Crystal record: Sr2IrPt3In4 (P-4m2)

This crystal was derived from Sr2IrPt3Al4 (P-4m2) by replacing Al by In.

Method
Our DFT code relaxed the cell in r2SCAN, with our DFT code's soft PAW datasets, plane waves to 500 eV, Gaussian smearing of 0.1 eV. A copy was also relaxed with the hybrid HSE06 (our DFT code) and PBEsol (our DFT code).

Computing times, on virtual CPUs of a shared AMD EPYC server
Method | k-points | One run
r2SCAN (our DFT code) | 8×8×3 | 1.7 min on 1 CPU
PBEsol (our DFT code) | 8×8×3 | 73 s on 1 CPU
r2SCAN+SOC (our DFT code) | 8×8×3 | 2.4 min on 2 CPUs
HSE06 (our DFT code) | 8×8×3 | 81 s on 8 CPUs
One run is the wall time to compute the 10-atom cell from scratch, at fixed geometry with those k-points, plus any analysis of its bands, orbitals and charges, which differs between methods.

HSE06 tends to make a metal's bands too wide and its moments too large, so a GGA is often nearer to measurement. The density of states is a broadened average over interpolated bands, and can be 20% or more from the value at the Fermi level itself.

Structure
{"space_group": "P-4m2 (No. 115)", "abc_angstrom": [4.55, 4.55, 11.093], "angles": [90, 90, 90], "sites": [["In", "1c", 0.5, 0.5, 0.5], ["In", "1d", 0, 0, 0.5], ["In", "2g", 0.5, 0, 0.126], ["Sr", "2g", 0, 0.5, 0.2369], ["Ir", "1a", 0, 0, 0], ["Pt", "1b", 0.5, 0.5, 0], ["Pt", "2g", 0.5, 0, 0.3653]]}

Stability
At 0 K, PBEsol finds no imaginary vibration at the zone centre, though the machine-learned potential PET-OMAD-S finds a vibration that is very soft or unstable.

Properties
Formation energy (eV/atom): r2SCAN gives −0.691, HSE06 gives −0.682, PBEsol gives −0.549
Volume per atom (Å³): r2SCAN gives 22.97, HSE06 gives 23.01, PBEsol gives 22.45
Bulk modulus (GPa): r2SCAN gives 92, HSE06 gives 91, PBEsol gives 94
Density of states at E_F (states/eV per atom): r2SCAN gives 0.41, HSE06 gives 0.33, PBEsol gives 0.44
Shear modulus (GPa): r2SCAN gives 18, HSE06 gives 22

It has no band gap in r2SCAN. It has none in HSE06 either. GAM in the program VASP disagrees on the formation energy, giving −0.287 eV/atom.